ZnInGa (C2/m)

The starting structure is a calculated one from the Alexandria database (agm003153098).

The geometry is from PBEsol (our DFT code, 420 eV cutoff) under symmetry constraints. Values from the machine-learned potential PET-OMAD-S follow a separate relaxation.

Computing times, on virtual CPUs of a shared AMD EPYC server
Method | k-points | One run
PBEsol (our DFT code) | 10×10×6 | 62 s on 1 CPU
r2SCAN (VASP) | 10×10×6 | not given
MVS (VASP) | 10×10×6 | not given
HSE06 (our DFT code) | 10×10×6 | 52 s on 8 CPUs
HSE03+SOC (our DFT code) | 10×10×6 | 3.8 min on 16 CPUs
PET-OMAD-S | n/a | under 1 s on 1 CPU
One run is the wall time to compute the 6-atom cell from scratch, at fixed geometry with those k-points, plus any analysis of its bands, orbitals and charges, which differs between methods.

PBEsol: This metal's shear constants change too much with the k-mesh or smearing to give. The density of states is a broadened average over interpolated bands, and can be 20% or more from the value at the Fermi level itself.

{"space_group": "C2/m (No. 12)", "abc_angstrom": [9.762, 3.985, 7.236], "angles": [90, 124.61, 90], "sites": [["Zn", "4i", 0.1435, 0, 0.1826], ["Ga", "4i", 0.1626, 0, 0.561], ["In", "4i", 0.4204, 0, 0.1646]]}

Property | PBEsol | PET-OMAD-S
Formation energy (eV/atom) | 0.036 | 0.035
Volume per atom (Å³) | 19.31 | 19.40
Bulk modulus (GPa) | 57 | 55
Density of states at E_F (states/eV per atom) | 0.36 | n/a
Highest phonon at Γ (cm⁻¹) | 188 | 180

It has no band gap in PBEsol. It has none in HSE06 or HSE03+SOC either.

At 0 K, PBEsol finds no imaginary vibration at the zone centre. In PBEsol it is unstable against its elements.